Relaxed structures: Mg5YAg6

The amount of In in Mg5YAg6 was varied, by putting it in place of one Mg atom (site 1 of 3) in cells of 24 and 12 atoms. In each cell the atoms and the lattice relaxed.

Mg5YAg6 (P2/m), relaxed in PBEsol (our DFT code):
{"group": "P2/m", "cell": {"a": 4.763, "b": 6.654, "c": 7.475, "beta": 108.2}, "sites": [["Ag", "2j", 0.5, 0.2624, 0], ["Ag", "4o", 0.1739, 0.2627, 0.3453], ["Mg", "1b", 0, 0.5, 0], ["Mg", "2m", 0.331, 0, 0.6625], ["Mg", "2n", 0.3376, 0.5, 0.6771], ["Y", "1a", 0, 0, 0]]}

Mg5YAg6 (P2/m), relaxed in BEEF-vdW (VASP):
{"group": "P2/m", "cell": {"a": 4.876, "b": 6.832, "c": 7.642, "beta": 108.31}, "sites": [["Ag", "2j", 0.5, 0.2614, 0], ["Ag", "4o", 0.1725, 0.2614, 0.3452], ["Mg", "1b", 0, 0.5, 0], ["Mg", "2m", 0.3325, 0, 0.6635], ["Mg", "2n", 0.3393, 0.5, 0.6776], ["Y", "1a", 0, 0, 0]]}

Mg5YAg6 (P2/m), relaxed in r2SCAN+SOC (our DFT code):
{"group": "P2/m", "cell": {"a": 4.796, "b": 6.712, "c": 7.522, "beta": 108.17}, "sites": [["Ag", "2j", 0.5, 0.2625, 0], ["Ag", "4o", 0.1738, 0.2641, 0.3455], ["Mg", "1b", 0, 0.5, 0], ["Mg", "2m", 0.33, 0, 0.6601], ["Mg", "2n", 0.3386, 0.5, 0.6785], ["Y", "1a", 0, 0, 0]]}

Mg5YAg6 (P2/m), relaxed in HSE06 (our DFT code):
{"group": "P2/m", "cell": {"a": 4.839, "b": 6.758, "c": 7.576, "beta": 108.29}, "sites": [["Ag", "2j", 0.5, 0.2612, 0], ["Ag", "4o", 0.1746, 0.2637, 0.3459], ["Mg", "1b", 0, 0.5, 0], ["Mg", "2m", 0.3306, 0, 0.6619], ["Mg", "2n", 0.3388, 0.5, 0.6796], ["Y", "1a", 0, 0, 0]]}

In substituting for Mg (site 1 of 3) in Mg5YAg6 (P2/m), 10% In, relaxed in r2SCAN (our DFT code):
{"group": "C2/m", "cell": {"a": 9.644, "b": 13.339, "c": 7.572, "beta": 108.33}, "sites": [["Ag", "8j", 0.087, 0.3808, 0.3425], ["Ag", "8j", 0.0889, 0.118, 0.3548], ["Ag", "8j", 0.2425, 0.3783, 0.9969], ["In", "2a", 0, 0, 0], ["Mg", "2b", 0, 0.5, 0], ["Mg", "4i", 0.1672, 0.5, 0.6757], ["Mg", "4i", 0.1712, 0, 0.6844], ["Mg", "8j", 0.1647, 0.2505, 0.6598], ["Y", "4g", 0, 0.245, 0]]}

In substituting for Mg (site 1 of 3) in Mg5YAg6 (P2/m), 10% In, relaxed in PBEsol (our DFT code):
{"group": "C2/m", "cell": {"a": 9.567, "b": 13.231, "c": 7.513, "beta": 108.27}, "sites": [["Ag", "8j", 0.0867, 0.3801, 0.3422], ["Ag", "8j", 0.0884, 0.1187, 0.3537], ["Ag", "8j", 0.2433, 0.3785, 0.9971], ["In", "2a", 0, 0, 0], ["Mg", "2b", 0, 0.5, 0], ["Mg", "4i", 0.1672, 0.5, 0.6743], ["Mg", "4i", 0.1709, 0, 0.6825], ["Mg", "8j", 0.1654, 0.2504, 0.6621], ["Y", "4g", 0, 0.2455, 0]]}

In substituting for Mg (site 1 of 3) in Mg5YAg6 (P2/m), 10% In, relaxed in BEEF-vdW (VASP):
{"group": "C2/m", "cell": {"a": 9.822, "b": 13.522, "c": 7.72, "beta": 108.51}, "sites": [["Ag", "8j", 0.0866, 0.3791, 0.3419], ["Ag", "8j", 0.0891, 0.1204, 0.3564], ["Ag", "8j", 0.2412, 0.3778, 0.9974], ["In", "2a", 0, 0, 0], ["Mg", "2b", 0, 0.5, 0], ["Mg", "4i", 0.1678, 0.5, 0.6746], ["Mg", "4i", 0.1706, 0, 0.6836], ["Mg", "8j", 0.1658, 0.2509, 0.6644], ["Y", "4g", 0, 0.2438, 0]]}

In substituting for Mg (site 1 of 3) in Mg5YAg6 (P2/m), 10% In, relaxed in r2SCAN+SOC (our DFT code):
{"group": "C2/m", "cell": {"a": 9.638, "b": 13.337, "c": 7.567, "beta": 108.3}, "sites": [["Ag", "8j", 0.0869, 0.3807, 0.3424], ["Ag", "8j", 0.0889, 0.118, 0.3548], ["Ag", "8j", 0.2425, 0.3783, 0.9967], ["In", "2a", 0, 0, 0], ["Mg", "2b", 0, 0.5, 0], ["Mg", "4i", 0.1673, 0.5, 0.6756], ["Mg", "4i", 0.1714, 0, 0.6845], ["Mg", "8j", 0.1647, 0.2505, 0.6597], ["Y", "4g", 0, 0.245, 0]]}

In substituting for Mg (site 1 of 3) in Mg5YAg6 (P2/m), 10% In, relaxed in HSE06 (our DFT code):
{"group": "C2/m", "cell": {"a": 9.732, "b": 13.387, "c": 7.638, "beta": 108.56}, "sites": [["Ag", "8j", 0.0873, 0.3803, 0.3428], ["Ag", "8j", 0.0887, 0.1183, 0.3551], ["Ag", "8j", 0.2427, 0.3776, 0.9975], ["In", "2a", 0, 0, 0], ["Mg", "2b", 0, 0.5, 0], ["Mg", "4i", 0.1677, 0.5, 0.6771], ["Mg", "4i", 0.1713, 0, 0.6852], ["Mg", "8j", 0.165, 0.2504, 0.6617], ["Y", "4g", 0, 0.2447, 0]]}

In substituting for Mg (site 1 of 3) in Mg5YAg6 (P2/m), 20% In, relaxed in r2SCAN (our DFT code):
{"group": "P2/m", "cell": {"a": 4.839, "b": 6.657, "c": 7.58, "beta": 108.17}, "sites": [["Ag", "2j", 0.5, 0.25, 0], ["Ag", "4o", 0.1764, 0.2615, 0.3512], ["In", "1b", 0, 0.5, 0], ["Mg", "2m", 0.3297, 0, 0.6588], ["Mg", "2n", 0.3394, 0.5, 0.6806], ["Y", "1a", 0, 0, 0]]}

In substituting for Mg (site 1 of 3) in Mg5YAg6 (P2/m), 20% In, relaxed in PBEsol (our DFT code):
{"group": "P2/m", "cell": {"a": 4.797, "b": 6.606, "c": 7.52, "beta": 108.16}, "sites": [["Ag", "2j", 0.5, 0.2505, 0], ["Ag", "4o", 0.1757, 0.2603, 0.3502], ["In", "1b", 0, 0.5, 0], ["Mg", "2m", 0.3308, 0, 0.661], ["Mg", "2n", 0.3388, 0.5, 0.6791], ["Y", "1a", 0, 0, 0]]}

In substituting for Mg (site 1 of 3) in Mg5YAg6 (P2/m), 20% In, relaxed in BEEF-vdW (VASP):
{"group": "P2/m", "cell": {"a": 4.929, "b": 6.75, "c": 7.726, "beta": 108.15}, "sites": [["Ag", "2j", 0.5, 0.25, 0], ["Ag", "4o", 0.1767, 0.2567, 0.3522], ["In", "1b", 0, 0.5, 0], ["Mg", "2m", 0.3322, 0, 0.6639], ["Mg", "2n", 0.3388, 0.5, 0.6788], ["Y", "1a", 0, 0, 0]]}

In substituting for Mg (site 1 of 3) in Mg5YAg6 (P2/m), 20% In, relaxed in r2SCAN+SOC (our DFT code):
{"group": "P2/m", "cell": {"a": 4.838, "b": 6.653, "c": 7.579, "beta": 108.15}, "sites": [["Ag", "2j", 0.5, 0.2499, 0], ["Ag", "4o", 0.1765, 0.2615, 0.3511], ["In", "1b", 0, 0.5, 0], ["Mg", "2m", 0.3297, 0, 0.6587], ["Mg", "2n", 0.3393, 0.5, 0.6806], ["Y", "1a", 0, 0, 0]]}

In substituting for Mg (site 1 of 3) in Mg5YAg6 (P2/m), 20% In, relaxed in HSE06 (our DFT code):
{"group": "P2/m", "cell": {"a": 4.873, "b": 6.687, "c": 7.636, "beta": 108.25}, "sites": [["Ag", "2j", 0.5, 0.2495, 0], ["Ag", "4o", 0.1759, 0.2608, 0.351], ["In", "1b", 0, 0.5, 0], ["Mg", "2m", 0.3303, 0, 0.6598], ["Mg", "2n", 0.3401, 0.5, 0.6811], ["Y", "1a", 0, 0, 0]]}
